Relaxed structures: HfSi

Films of HfSi with (010) faces were cut to different thicknesses. Each has the bulk's composition, and bare surfaces. The in-plane lattice was held at the bulk's, and all atoms relaxed.

The (010) surface of HfSi (Pnma), 3.8 Å film, relaxed in PBE (GPAW):
8
Lattice="5.2531 0 0 0 6.9096 0 0 0 14.8964" pbc="T T F"
Si 3.149 0.241 6.359
Si 4.731 3.696 6.359
Hf 0.608 1.227 6.689
Hf 2.019 4.682 6.689
Hf 3.235 2.228 8.207
Hf 4.645 5.682 8.207
Si 0.522 3.214 8.537
Si 2.104 6.668 8.537

The (010) surface of HfSi (Pnma), 5.7 Å film, relaxed in PBE (GPAW):
12
Lattice="5.2531 0 0 0 6.9096 0 0 0 16.7929" pbc="T T F"
Si 3.183 0.278 6.388
Si 4.697 3.732 6.388
Hf 0.575 1.217 6.668
Hf 2.052 4.672 6.668
Hf 3.254 2.243 8.396
Si 0.704 3.188 8.396
Hf 4.626 5.697 8.396
Si 1.923 6.643 8.396
Hf 0.575 1.217 10.125
Hf 2.052 4.672 10.125
Si 3.183 0.278 10.405
Si 4.697 3.732 10.405

The (010) surface of HfSi (Pnma), 7.6 Å film, relaxed in PBE (GPAW):
16
Lattice="5.2531 0 0 0 6.9096 0 0 0 18.6893" pbc="T T F"
Si 3.168 0.234 6.422
Si 4.711 3.688 6.422
Hf 0.586 1.186 6.684
Hf 2.04 4.641 6.684
Hf 3.271 2.222 8.346
Hf 4.609 5.677 8.346
Si 0.724 3.157 8.423
Si 1.903 6.612 8.423
Si 3.35 0.297 10.266
Hf 0.644 1.232 10.343
Si 4.529 3.752 10.266
Hf 1.982 4.687 10.343
Hf 3.213 2.269 12.006
Hf 4.667 5.724 12.006
Si 0.542 3.221 12.267
Si 2.085 6.676 12.267
